Relaxed structures: RuPt12Pd3

In RuPt12Pd3, one Pt atom in 24 (site 4 of 5) was replaced by Ni, Ag or Au. All runs used one cell of 32 atoms, in which the atoms and the lattice relaxed.

RuPt12Pd3 (P4/mmm), relaxed in HSE06:
{"group": "P4/mmm", "cell": {"a": 3.889, "c": 15.791}, "sites": [["Pd", "1b", 0, 0, 0.5], ["Pd", "2g", 0, 0, 0.2462], ["Pt", "1c", 0.5, 0.5, 0], ["Pt", "1d", 0.5, 0.5, 0.5], ["Pt", "2h", 0.5, 0.5, 0.2487], ["Pt", "4i", 0, 0.5, 0.1207], ["Pt", "4i", 0, 0.5, 0.3741], ["Ru", "1a", 0, 0, 0]]}

Ni substituting for Pt (site 4 of 5) in RuPt12Pd3 (P4/mmm), 1 in 24, spin-polarized, relaxed in r2SCAN:
32
Lattice="3.9012 3.9087 0 3.9012 -3.9087 0 3.9012 0 -15.7213" pbc="T T T"
Pt 5.902 -1.954 -15.664
Pt 9.703 -1.954 -15.664
Ru 3.901 0.003 -15.692
Ru 7.802 -0.003 -15.692
Ni 7.802 -1.954 -13.808
Pt 5.852 0 -13.798
Pt 9.753 0 -13.798
Pt 7.802 1.954 -13.808
Pt 5.877 -1.954 -11.858
Pd 3.901 0.008 -11.86
Pd 7.802 -0.008 -11.86
Pt 5.827 1.954 -11.858
Pt 7.802 -1.954 -9.858
Pt 5.852 0 -9.867
Pt 9.753 0 -9.867
Pt 7.802 1.954 -9.837
Pt 5.854 -1.954 -7.865
Pd 3.901 0 -7.876
Pd 7.802 0 -7.876
Pt 5.85 1.954 -7.865
Pt 3.901 -1.954 -5.885
Pt 1.951 0 -5.886
Pt 5.852 0 -5.886
Pt 3.901 1.954 -5.893
Pt 5.851 -1.954 -3.913
Pd 3.901 0.003 -3.882
Pd 7.802 -0.003 -3.882
Pt 5.853 1.954 -3.913
Pt 3.901 -1.954 -1.903
Pt 1.951 0 -1.887
Pt 5.852 0 -1.887
Pt 3.901 1.954 -1.896

Ni substituting for Pt (site 4 of 5) in RuPt12Pd3 (P4/mmm), 1 in 24, spin-polarized, relaxed in PBEsol:
32
Lattice="3.8836 3.8811 0 3.8836 -3.8811 0 3.8836 0 -15.5863" pbc="T T T"
Ru 3.884 0.009 -15.55
Ru 7.767 -0.009 -15.55
Pt 5.866 -1.941 -15.538
Pt 9.668 -1.941 -15.538
Ni 7.767 -1.941 -13.704
Pt 5.825 0 -13.681
Pt 9.709 0 -13.681
Pt 7.767 1.941 -13.688
Pd 3.884 0.02 -11.765
Pd 7.767 -0.02 -11.765
Pt 5.841 -1.941 -11.746
Pt 5.809 1.941 -11.746
Pt 7.767 -1.941 -9.775
Pt 5.825 0 -9.78
Pt 9.709 0 -9.78
Pt 7.767 1.941 -9.765
Pt 5.824 -1.941 -7.803
Pd 3.884 0 -7.808
Pd 7.767 0 -7.808
Pt 5.826 1.941 -7.803
Pt 3.884 -1.941 -5.832
Pt 1.942 0 -5.837
Pt 5.825 0 -5.837
Pt 3.884 1.941 -5.841
Pt 5.823 -1.941 -3.874
Pt 5.827 1.941 -3.874
Pd 3.884 0.006 -3.847
Pd 7.767 -0.006 -3.847
Pt 3.884 -1.941 -1.883
Pt 1.942 0 -1.87
Pt 5.825 0 -1.87
Pt 3.884 1.941 -1.868

Ag substituting for Pt (site 4 of 5) in RuPt12Pd3 (P4/mmm), 1 in 24, relaxed in r2SCAN:
32
Lattice="3.9252 3.9124 0 3.9252 -3.9124 0 3.9252 0 -15.758" pbc="T T T"
Pt 7.85 1.956 -13.858
Ag 7.85 -1.956 -13.782
Pt 5.888 0 -13.849
Pt 9.813 0 -13.849
Pt 5.858 -1.956 -11.823
Pd 3.925 -0.008 -11.849
Pd 7.85 0.008 -11.849
Pt 5.917 1.956 -11.823
Pt 7.85 -1.956 -9.873
Pt 5.888 0 -9.856
Pt 9.813 0 -9.856
Pt 7.85 1.956 -9.81
Pt 5.888 -1.956 -7.87
Pd 3.925 0.008 -7.877
Pd 7.85 -0.008 -7.877
Pt 5.888 1.956 -7.87
Pt 3.925 -1.956 -5.893
Pt 1.963 0 -5.901
Pt 5.888 0 -5.901
Pt 3.925 1.956 -5.906
Pt 5.879 -1.956 -3.937
Pd 3.925 0.005 -3.896
Pd 7.85 -0.005 -3.896
Pt 5.897 1.956 -3.937
Pt 3.925 -1.956 -1.909
Pt 1.963 0 -1.92
Pt 5.888 0 -1.92
Pt 3.925 1.956 -1.95
Pt 1.983 -1.956 -0.002
Pt 5.868 -1.956 -0.002
Ru 3.925 0.041 -0.035
Ru 3.925 3.871 -0.035

Ag substituting for Pt (site 4 of 5) in RuPt12Pd3 (P4/mmm), 1 in 24, relaxed in PBEsol:
32
Lattice="3.9023 3.8935 0 3.9023 -3.8935 0 3.9023 0 -15.6304" pbc="T T T"
Ag 7.805 -1.947 -13.674
Pt 5.853 0 -13.73
Pt 9.756 0 -13.73
Pt 7.805 1.947 -13.736
Pt 5.827 -1.947 -11.725
Pd 3.902 -0.006 -11.747
Pd 7.805 0.006 -11.747
Pt 5.88 1.947 -11.725
Pt 7.805 -1.947 -9.789
Pt 5.853 0 -9.774
Pt 9.756 0 -9.774
Pt 7.805 1.947 -9.736
Pt 5.854 -1.947 -7.809
Pd 3.902 0.006 -7.814
Pd 7.805 -0.006 -7.814
Pt 5.853 1.947 -7.809
Pt 1.951 0 -5.855
Pt 5.853 0 -5.855
Pt 3.902 1.947 -5.859
Pt 3.902 -1.947 -5.849
Pt 5.846 -1.947 -3.906
Pd 3.902 0.004 -3.873
Pd 7.805 -0.004 -3.873
Pt 5.861 1.947 -3.906
Pt 3.902 -1.947 -1.901
Pt 1.951 0 -1.909
Pt 5.853 0 -1.909
Pt 3.902 1.947 -1.934
Pt 1.968 -1.947 -0.002
Pt 5.837 -1.947 -0.002
Ru 3.902 0.036 -0.031
Ru 3.902 3.857 -0.031

Au substituting for Pt (site 4 of 5) in RuPt12Pd3 (P4/mmm), 1 in 24, relaxed in r2SCAN:
32
Lattice="3.9266 3.9195 0 3.9266 -3.9195 0 3.9266 0 -15.7454" pbc="T T T"
Au 7.853 -1.96 -13.787
Pt 5.89 0 -13.839
Pt 9.817 0 -13.839
Pt 7.853 1.96 -13.843
Pt 5.864 -1.96 -11.802
Pd 3.927 -0.008 -11.835
Pd 7.853 0.008 -11.835
Pt 5.916 1.96 -11.802
Pt 7.853 -1.96 -9.853
Pt 5.89 0 -9.84
Pt 9.817 0 -9.84
Pt 7.853 1.96 -9.813
Pt 5.889 -1.96 -7.864
Pd 3.927 0.005 -7.867
Pd 7.853 -0.005 -7.867
Pt 5.891 1.96 -7.864
Pt 3.927 -1.96 -5.891
Pt 1.963 0 -5.896
Pt 5.89 0 -5.896
Pt 3.927 1.96 -5.898
Pt 5.883 -1.96 -3.934
Pd 3.927 0.004 -3.896
Pd 7.853 -0.004 -3.896
Pt 5.897 1.96 -3.934
Pt 3.927 -1.96 -1.915
Pt 1.963 0 -1.924
Pt 5.89 0 -1.924
Pt 3.927 1.96 -1.944
Pt 1.97 -1.96 -0.015
Pt 5.883 -1.96 -0.015
Ru 3.927 0.033 -0.033
Ru 3.927 3.887 -0.033

Au substituting for Pt (site 4 of 5) in RuPt12Pd3 (P4/mmm), 1 in 24, relaxed in PBEsol:
32
Lattice="3.9054 3.8979 0 3.9054 -3.8979 0 3.9054 0 -15.6232" pbc="T T T"
Au 7.811 -1.949 -13.681
Pt 5.858 0 -13.724
Pt 9.764 0 -13.724
Pt 7.811 1.949 -13.727
Pt 5.833 -1.949 -11.71
Pd 3.905 -0.006 -11.736
Pd 7.811 0.006 -11.736
Pt 5.883 1.949 -11.71
Pt 7.811 -1.949 -9.774
Pt 5.858 0 -9.762
Pt 9.764 0 -9.762
Pt 7.811 1.949 -9.739
Pt 5.858 -1.949 -7.805
Pd 3.905 0.005 -7.807
Pd 7.811 -0.005 -7.807
Pt 5.858 1.949 -7.805
Pt 1.953 0 -5.853
Pt 5.858 0 -5.853
Pt 3.905 1.949 -5.854
Pt 3.905 -1.949 -5.848
Pt 5.852 -1.949 -3.904
Pd 3.905 0.003 -3.874
Pd 7.811 -0.003 -3.874
Pt 5.864 1.949 -3.904
Pt 3.905 -1.949 -1.906
Pt 1.953 0 -1.914
Pt 5.858 0 -1.914
Pt 3.905 1.949 -1.931
Pt 1.956 -1.949 -0.014
Pt 5.854 -1.949 -0.014
Ru 3.905 0.028 -0.03
Ru 3.905 3.87 -0.03

Au substituting for Pt (site 4 of 5) in RuPt12Pd3 (P4/mmm), 1 in 24, relaxed in HSE06:
32
Lattice="3.9073 3.8841 0 3.9073 -3.8841 0 3.9073 0 -15.8187" pbc="T T T"
Au 7.815 -1.942 -13.855
Pt 5.861 0 -13.916
Pt 9.768 0 -13.916
Pt 7.815 1.942 -13.93
Pt 5.834 -1.942 -11.869
Pd 3.907 -0.011 -11.904
Pd 7.815 0.011 -11.904
Pt 5.888 1.942 -11.869
Pt 7.815 -1.942 -9.902
Pt 5.861 0 -9.888
Pt 9.768 0 -9.888
Pt 7.815 1.942 -9.859
Pt 5.86 -1.942 -7.895
Pd 3.907 0.006 -7.904
Pd 7.815 -0.006 -7.904
Pt 5.862 1.942 -7.895
Pt 3.907 -1.942 -5.913
Pt 1.954 0 -5.92
Pt 5.861 0 -5.92
Pt 3.907 1.942 -5.921
Pt 5.851 -1.942 -3.949
Pd 3.907 0.006 -3.899
Pd 7.815 -0.006 -3.899
Pt 5.871 1.942 -3.949
Pt 3.907 -1.942 -1.908
Pt 1.954 0 -1.922
Pt 5.861 0 -1.922
Pt 3.907 1.942 -1.946
Pt 1.963 -1.942 -0.014
Pt 5.851 -1.942 -0.014
Ru 3.907 0.038 -0.034
Ru 3.907 3.847 -0.034
